Relaxed structures: InAlN2

The amount of C in InAlN2 was varied, by putting it in place of one N atom (next to 1 Al and 3 In) in cells of 36, 16 and 8 atoms. In each cell the atoms and the lattice relaxed.

C substituting for N (next to 1 Al and 3 In) in InAlN2 (P3m1), 5.56% C, spin-polarized, relaxed in r2SCAN (VASP):
{"group": "R3m", "cell": {"a": 9.918, "c": 16.483}, "sites": [["Al", "3a", 0, 0, 0.1693], ["Al", "3a", 0, 0, 0.4981], ["Al", "3a", 0, 0, 0.831], ["Al", "18c", 0, 0.3341, 0.4982], ["C", "3a", 0, 0, 0.0523], ["In", "9b", 0.2216, 0.4432, 0.9997], ["In", "9b", 0.2219, 0.1109, 0.9961], ["In", "9b", 0.2219, 0.111, 0.6643], ["N", "3a", 0, 0, 0.3851], ["N", "3a", 0, 0, 0.7176], ["N", "9b", 0.2213, 0.4426, 0.8675], ["N", "9b", 0.2216, 0.4431, 0.5302], ["N", "9b", 0.2221, 0.4441, 0.1982], ["N", "18c", 0.0007, 0.3325, 0.7183]]}

C substituting for N (next to 1 Al and 3 In) in InAlN2 (P3m1), 5.56% C, spin-polarized, relaxed in PBEsol (Quantum ESPRESSO):
{"group": "R3m", "cell": {"a": 9.91, "c": 16.479}, "sites": [["Al", "3a", 0, 0, 0.1693], ["Al", "3a", 0, 0, 0.4985], ["Al", "3a", 0, 0, 0.8315], ["Al", "18c", 0.0007, 0.3333, 0.8319], ["C", "3a", 0, 0, 0.0518], ["In", "9b", 0.2215, 0.1107, 0.996], ["In", "9b", 0.2216, 0.4431, 0.9994], ["In", "9b", 0.2218, 0.1109, 0.6641], ["N", "3a", 0, 0, 0.3848], ["N", "3a", 0, 0, 0.7175], ["N", "9b", 0.2213, 0.4426, 0.8676], ["N", "9b", 0.2215, 0.4431, 0.5303], ["N", "9b", 0.2221, 0.4442, 0.1983], ["N", "18c", 0.0006, 0.3323, 0.718]]}

C substituting for N (next to 1 Al and 3 In) in InAlN2 (P3m1), 12.5% C, spin-polarized, relaxed in r2SCAN (VASP):
16
Lattice="-2.856 1.6495 5.5424 2.8565 -1.6486 5.5424 5.7198 3.3106 0.0005" pbc="T T T"
N 3.808 3.297 2.236
N 0.96 1.662 2.281
Al 2.869 1.652 2.806
Al 5.716 3.303 2.8
N 2.879 1.647 4.681
N 5.714 3.301 4.681
In 0.957 1.657 5.542
In 3.813 0.008 5.636
In 6.672 1.651 5.598
In 3.807 3.306 5.598
N 0.96 1.663 7.736
N 3.808 3.298 7.779
Al 0.002 0.004 8.282
Al 2.853 1.662 8.348
C 0.011 0.019 10.217
N 2.844 1.668 10.224

C substituting for N (next to 1 Al and 3 In) in InAlN2 (P3m1), 12.5% C, spin-polarized, relaxed in PBEsol (Quantum ESPRESSO) (doubtful):
16
Lattice="-2.8544 1.6489 5.5415 2.8552 -1.6476 5.5415 5.7125 3.3015 0.0008" pbc="T T T"
N 3.802 3.289 2.233
N 0.958 1.659 2.279
Al 2.865 1.647 2.799
Al 5.708 3.294 2.793
N 2.876 1.642 4.685
N 5.707 3.292 4.683
In 0.955 1.655 5.545
In 3.808 0.003 5.64
In 6.669 1.648 5.6
In 3.802 3.303 5.6
N 0.958 1.66 7.731
N 3.802 3.289 7.774
Al 0.002 0.003 8.282
Al 2.849 1.657 8.341
C 0.011 0.018 10.224
N 2.839 1.664 10.226

C substituting for N (next to 1 Al and 3 In) in InAlN2 (P3m1), 25% C, relaxed in r2SCAN (VASP):
8
Lattice="2.8483 1.6445 0 0 -3.2889 0 0 0 -11.2668" pbc="T T T"
In 0.949 -1.644 -11.106
N 0.949 -1.644 -8.924
Al 0 0 -8.369
N 0 0 -6.513
In 0.949 -1.644 -5.629
N 0.949 -1.644 -3.448
Al 0 0 -2.887
C 0 0 -0.896

C substituting for N (next to 1 Al and 3 In) in InAlN2 (P3m1), 25% C, relaxed in PBEsol (Quantum ESPRESSO):
8
Lattice="2.8437 1.6418 0 0 -3.2837 0 0 0 -11.2662" pbc="T T T"
In 0.948 -1.642 -11.102
N 0.948 -1.642 -8.927
Al 0 0 -8.374
N 0 0 -6.509
In 0.948 -1.642 -5.623
N 0.948 -1.642 -3.45
Al 0 0 -2.889
C 0 0 -0.893
